SrBi2Ni2O7 (C2)

The starting structure is that of BaSb2Al2O7 (R32), with Al replaced by Ni, Sb replaced by Bi, and Ba replaced by Sr.

Method
VASP relaxed the atoms and the lattice in PBE+U, with PBE PAW potentials (O, Ni_pv, Sr_sv, Bi), a 520 eV cutoff, Gaussian smearing of 0.05 eV, U = 6.2 eV on Ni d and 4×4×3 k-points along the computed cell's own vectors. r2SCAN was run once at that geometry, with no U, from the same starting spins. The spins are collinear and spin–orbit coupling is left out, so no moment has an orbital part. An atom's moment is the part within a sphere round it, so the atoms' moments needn't add up to the cell's. In a test, such moments on V to Ni lay typically 0.2 to 0.4 μB from measured ordered moments. In a test, a search of spin orders like the one below ended with antiparallel spins for three in four known antiferromagnets, and with parallel ones for seven in eight ferromagnets.

Computing times, on virtual CPUs of a shared Intel Xeon server
Method | k-points | Work | Runs | Total CPU time
PBE+U (VASP) | 4×4×3 | 1 cell of 24 atoms, relaxed | 36 | 25 h
r2SCAN (VASP) | 4×4×3 | 1 cell of 24 atoms, fixed geometry | 1 | 93 min
A total includes any relaxation, mostly from another method's geometry, and further runs for band edges, spin states, other properties or references, whose cells and meshes can differ.

A machine-learned potential finds that the relaxed structure, once disturbed, distorts and gains about 15 meV per atom or more. The PBE+U formation energy is against the pure elements, each relaxed by the same method but with no U on Ni. It includes the fitted corrections of Wang et al. (2021) that the Materials Project uses: −0.687 eV for each O and −2.541 eV for each Ni. In a test on known compounds, such values lay typically 0.05 eV per atom from measured enthalpies, and over 0.18 in one case of ten. It doesn't show whether the crystal is stable against other compounds.

Structure
The crystal is monoclinic (C2). Its 24-atom cell in POSCAR format:
SrBi2Ni2O7
1.0
2.7048 -4.6849 0
-2.7707 1.5236 7.7044
-8.4669 -4.8884 0.0098
O Ni Sr Bi
14 4 2 4
Direct
0.2127 0.7561 0.0523
0.6643 0.6796 0.9215
0.2257 0.6943 0.7332
0.4566 0.2439 0.9477
0.5314 0.3057 0.2668
0.8762 0 0
0.9847 0.3204 0.0785
0.7127 0.7561 0.5523
0.1643 0.6796 0.4215
0.7257 0.6943 0.2332
0.9566 0.2439 0.4477
0.0314 0.3057 0.7668
0.3762 0 0.5
0.4847 0.3204 0.5785
0.8797 0.7716 0.0542
0.1081 0.2284 0.9458
0.3797 0.7716 0.5542
0.6081 0.2284 0.4458
0.2503 0.5 0.25
0.7503 0.5 0.75
0.6005 0.141 0.1359
0.4596 0.859 0.8641
0.1005 0.141 0.6359
0.9596 0.859 0.3641

Spin moments in μB, in the same order of atoms:
PBE+U: 0.15 0.18 −0.19 −0.15 0.19 0.00 −0.18 −0.15 −0.18 0.19 0.15 −0.19 0.00 0.18 2.04 −2.04 −2.04 2.04 0.00 0.00 0.00 0.00 0.00 0.00
r2SCAN: 0.19 0.22 −0.23 −0.19 0.23 0.00 −0.22 −0.19 −0.22 0.23 0.19 −0.23 0.00 0.22 1.86 −1.86 −1.86 1.86 0.00 0.00 0.00 0.00 0.00 0.00

Results
Property | Method and value
Net spin moment of the 24-atom cell | PBE+U gives 0.00 μB, r2SCAN gives 0.00 μB
Formation energy | PBE+U gives −1.537 eV/atom
Volume | PBE+U gives 16.97 Å³ per atom

In PBE+U the state given has antiparallel spins that cancel, and a gap at the computed k-points. Its spins started with sizes of 1 μB on Ni. The cell was doubled to hold this order. The crystal was first relaxed from a start with parallel spins, and two other patterns of signs were then tried at that geometry. The lower lay 114 meV per atom of Ni below the first state, so it was relaxed in its turn and is the one given. The first had parallel spins, with a net moment of 12.00 μB for this cell. An order that wasn't tried may lie lower. The relaxation kept the symmetry of the atoms and their starting spins. Any distortions of under 0.02 Å were then averaged out. The crystal started in the space group R32 and ended in C2. That change may belong to this one state at 0 K, and need not be seen in a sample.